Relaxed structures: FeS2

A uniaxial stress strained FeS2 along [001]. Positive strain is tensile. The atoms and the rest of the lattice relaxed, so that the only stress is the imposed one.

FeS2 (Pnnm), -1.6% uniaxial strain along [001], relaxed in LDA (VASP):
{"group": "Pnnm", "cell": {"a": 4.377, "b": 5.316, "c": 3.274}, "sites": [["Fe", "2a", 0, 0, 0], ["S", "4g", 0.2057, 0.374, 0]]}

FeS2 (Pnnm), -1.6% uniaxial strain along [001], relaxed in PBE (CP2K):
{"group": "Pnnm", "cell": {"a": 4.48, "b": 5.425, "c": 3.333}, "sites": [["Fe", "2a", 0, 0, 0], ["S", "4g", 0.2046, 0.3753, 0]]}

FeS2 (Pnnm), -0.8% uniaxial strain along [001], relaxed in LDA (VASP):
{"group": "Pnnm", "cell": {"a": 4.362, "b": 5.313, "c": 3.3}, "sites": [["Fe", "2a", 0, 0, 0], ["S", "4g", 0.2066, 0.374, 0]]}

FeS2 (Pnnm), +0.8% uniaxial strain along [001], relaxed in LDA (VASP):
{"group": "Pnnm", "cell": {"a": 4.334, "b": 5.306, "c": 3.353}, "sites": [["Fe", "2a", 0, 0, 0], ["S", "4g", 0.2082, 0.3741, 0]]}

FeS2 (Pnnm), +1.6% uniaxial strain along [001], relaxed in LDA (VASP):
{"group": "Pnnm", "cell": {"a": 4.321, "b": 5.303, "c": 3.38}, "sites": [["Fe", "2a", 0, 0, 0], ["S", "4g", 0.2089, 0.3741, 0]]}

FeS2 (Pnnm), +1.6% uniaxial strain along [001], relaxed in r2SCAN (VASP):
{"group": "Pnnm", "cell": {"a": 4.407, "b": 5.395, "c": 3.434}, "sites": [["Fe", "2a", 0, 0, 0], ["S", "4g", 0.201, 0.3786, 0]]}

FeS2 (Pnnm), +1.6% uniaxial strain along [001], other dimensions held, relaxed in LDA (VASP):
{"group": "Pnnm", "cell": {"a": 4.348, "b": 5.309, "c": 3.38}, "sites": [["Fe", "2a", 0, 0, 0], ["S", "4g", 0.209, 0.3742, 0]]}
